Relaxed structures: TiPtS2Se2

In TiPtS2Se2, every Pt atom was replaced by V or Sn. Each began in the structure of TiPtS2Se2, and the atoms and the lattice relaxed within its symmetry.

TiPtS2Se2 (P-3m1), relaxed in LDA (VASP):
{"group": "P-3m1", "cell": {"a": 3.538, "c": 10.511}, "sites": [["Pt", "1b", 0, 0, 0.5], ["S", "2d", "1/3", "2/3", 0.1275], ["Se", "2d", "1/3", "2/3", 0.6315], ["Ti", "1a", 0, 0, 0]]}

TiVS2Se2 (P-3m1), spin-polarized, relaxed in r2SCAN+D3(BJ) (our DFT code):
{"group": "P-3m1", "cell": {"a": 3.394, "c": 11.79}, "sites": [["S", "2d", "1/3", "2/3", 0.1197], ["Se", "2d", "1/3", "2/3", 0.6301], ["Ti", "1a", 0, 0, 0], ["V", "1b", 0, 0, 0.5]]}

TiSnS2Se2 (P-3m1), relaxed in LDA (VASP):
{"group": "P-3m1", "cell": {"a": 3.575, "c": 11.501}, "sites": [["S", "2d", "1/3", "2/3", 0.1142], ["Se", "2d", "1/3", "2/3", 0.6445], ["Sn", "1b", 0, 0, 0.5], ["Ti", "1a", 0, 0, 0]]}

TiSnS2Se2 (P-3m1), relaxed in HSE06+D3(BJ) (our DFT code):
{"group": "P-3m1", "cell": {"a": 3.584, "c": 11.527}, "sites": [["S", "2d", "1/3", "2/3", 0.1137], ["Se", "2d", "1/3", "2/3", 0.6414], ["Sn", "1b", 0, 0, 0.5], ["Ti", "1a", 0, 0, 0]]}

TiSnS2Se2 (P-3m1), held on the lattice of TiPtS2Se2, relaxed in r2SCAN+D3(BJ) (our DFT code):
{"group": "P-3m1", "cell": {"a": 3.57, "c": 11.19}, "sites": [["S", "2d", "1/3", "2/3", 0.1177], ["Se", "2d", "1/3", "2/3", 0.6462], ["Sn", "1b", 0, 0, 0.5], ["Ti", "1a", 0, 0, 0]]}

TiSnS2Se2 (P-3m1), held on the lattice of TiPtS2Se2, relaxed in rVV10 (our DFT code):
{"group": "P-3m1", "cell": {"a": 3.634, "c": 11.107}, "sites": [["S", "2d", "1/3", "2/3", 0.1188], ["Se", "2d", "1/3", "2/3", 0.6509], ["Sn", "1b", 0, 0, 0.5], ["Ti", "1a", 0, 0, 0]]}

TiSnS2Se2 (P-3m1), held on the lattice of TiPtS2Se2, relaxed in LDA (VASP):
{"group": "P-3m1", "cell": {"a": 3.538, "c": 10.51}, "sites": [["S", "2d", "1/3", "2/3", 0.1237], ["Se", "2d", "1/3", "2/3", 0.6561], ["Sn", "1b", 0, 0, 0.5], ["Ti", "1a", 0, 0, 0]]}

TiSnS2Se2 (P-3m1), held on the lattice of TiPtS2Se2, relaxed in HSE06+D3(BJ) (our DFT code):
{"group": "P-3m1", "cell": {"a": 3.527, "c": 10.783}, "sites": [["S", "2d", "1/3", "2/3", 0.1212], ["Se", "2d", "1/3", "2/3", 0.6505], ["Sn", "1b", 0, 0, 0.5], ["Ti", "1a", 0, 0, 0]]}
